Relaxed structures: Y2Mn2O7

Biaxial strain was applied to Y2Mn2O7 in the (110) plane. Positive strain is tensile. The atoms and the rest of the lattice relaxed, so that the only stress is the imposed one.

Y2Mn2O7 (Fd-3m), -1% biaxial strain in the (110) plane, spin-polarized, relaxed in PBEsol (VASP):
{"group": "Imma", "cell": {"a": 6.899, "b": 7.021, "c": 9.756}, "sites": [["Mn", "4a", 0, 0, 0], ["Mn", "4d", 0.25, 0.25, 0.75], ["O", "4e", 0, 0.25, 0.0777], ["O", "4e", 0, 0.25, 0.3766], ["O", "4e", 0, 0.25, 0.6712], ["O", "16j", 0.2033, 0.0467, 0.8745], ["Y", "4b", 0, 0, 0.5], ["Y", "4c", 0.25, 0.25, 0.25]]}

Y2Mn2O7 (Fd-3m), +1% biaxial strain in the (110) plane, spin-polarized, relaxed in PBEsol (VASP):
{"group": "Imma", "cell": {"a": 6.919, "b": 7.038, "c": 9.953}, "sites": [["Mn", "4a", 0, 0, 0], ["Mn", "4d", 0.25, 0.25, 0.75], ["O", "4e", 0, 0.25, 0.0777], ["O", "4e", 0, 0.25, 0.3765], ["O", "4e", 0, 0.25, 0.6715], ["O", "16j", 0.2031, 0.047, 0.8746], ["Y", "4b", 0, 0, 0.5], ["Y", "4c", 0.25, 0.25, 0.25]]}

Y2Mn2O7 (Fd-3m), +2% biaxial strain in the (110) plane, spin-polarized, relaxed in PBEsol (VASP):
{"group": "Imma", "cell": {"a": 6.872, "b": 7.108, "c": 10.052}, "sites": [["Mn", "4a", 0, 0, 0], ["Mn", "4d", 0.25, 0.25, 0.75], ["O", "4e", 0, 0.25, 0.0774], ["O", "4e", 0, 0.25, 0.3778], ["O", "4e", 0, 0.25, 0.6712], ["O", "16j", 0.203, 0.0472, 0.8743], ["Y", "4b", 0, 0, 0.5], ["Y", "4c", 0.25, 0.25, 0.25]]}

Y2Mn2O7 (Fd-3m), +2% biaxial strain in the (110) plane, other dimensions held, spin-polarized, relaxed in PBEsol (VASP):
{"group": "Imma", "cell": {"a": 6.968, "b": 7.108, "c": 10.052}, "sites": [["Mn", "4a", 0, 0, 0], ["Mn", "4d", 0.25, 0.25, 0.75], ["O", "4e", 0, 0.25, 0.0776], ["O", "4e", 0, 0.25, 0.3766], ["O", "4e", 0, 0.25, 0.6719], ["O", "16j", 0.2029, 0.0473, 0.8746], ["Y", "4b", 0, 0, 0.5], ["Y", "4c", 0.25, 0.25, 0.25]]}
